Relaxed structures: Ga3Al2N5

In Ga3Al2N5, every Al atom was replaced by B or As. Each began in the structure of Ga3Al2N5, and the atoms and the lattice relaxed within its symmetry.

Ga3Al2N5 (I-4m2), relaxed in TPSS (VASP):
{"group": "I-4m2", "cell": {"a": 3.166, "c": 22.307}, "sites": [["Al", "4e", 0, 0, 0.4007], ["Ga", "2a", 0, 0, 0], ["Ga", "4e", 0, 0, 0.1985], ["N", "2c", 0, 0.5, 0.25], ["N", "4f", 0, 0.5, 0.0521], ["N", "4f", 0, 0.5, 0.6466]]}

Ga3B2N5 (I-4m2), relaxed in PBEsol (VASP):
{"group": "I-4m2", "cell": {"a": 2.882, "c": 21.491}, "sites": [["B", "4e", 0, 0, 0.0965], ["Ga", "2b", 0, 0, 0.5], ["Ga", "4e", 0, 0, 0.307], ["N", "2d", 0, 0.5, 0.75], ["N", "4f", 0, 0.5, 0.135], ["N", "4f", 0, 0.5, 0.558]]}

Ga3B2N5 (I-4m2), relaxed in TPSS (VASP):
{"group": "I-4m2", "cell": {"a": 2.9, "c": 21.686}, "sites": [["B", "4e", 0, 0, 0.0964], ["Ga", "2b", 0, 0, 0.5], ["Ga", "4e", 0, 0, 0.307], ["N", "2d", 0, 0.5, 0.75], ["N", "4f", 0, 0.5, 0.1349], ["N", "4f", 0, 0.5, 0.558]]}

Ga3As2N5 (I-4m2), unstable to distortion according to a learned potential, relaxed in PBEsol (VASP):
{"group": "I-4m2", "cell": {"a": 3.282, "c": 23.956}, "sites": [["As", "4e", 0, 0, 0.3973], ["Ga", "2a", 0, 0, 0], ["Ga", "4e", 0, 0, 0.2048], ["N", "2c", 0, 0.5, 0.25], ["N", "4f", 0, 0.5, 0.0448], ["N", "4f", 0, 0.5, 0.6597]]}

Ga3As2N5 (I-4m2), unstable to distortion according to a learned potential, relaxed in TPSS (VASP):
{"group": "I-4m2", "cell": {"a": 3.31, "c": 24.115}, "sites": [["As", "4e", 0, 0, 0.3972], ["Ga", "2a", 0, 0, 0], ["Ga", "4e", 0, 0, 0.2049], ["N", "2c", 0, 0.5, 0.25], ["N", "4f", 0, 0.5, 0.0448], ["N", "4f", 0, 0.5, 0.6599]]}
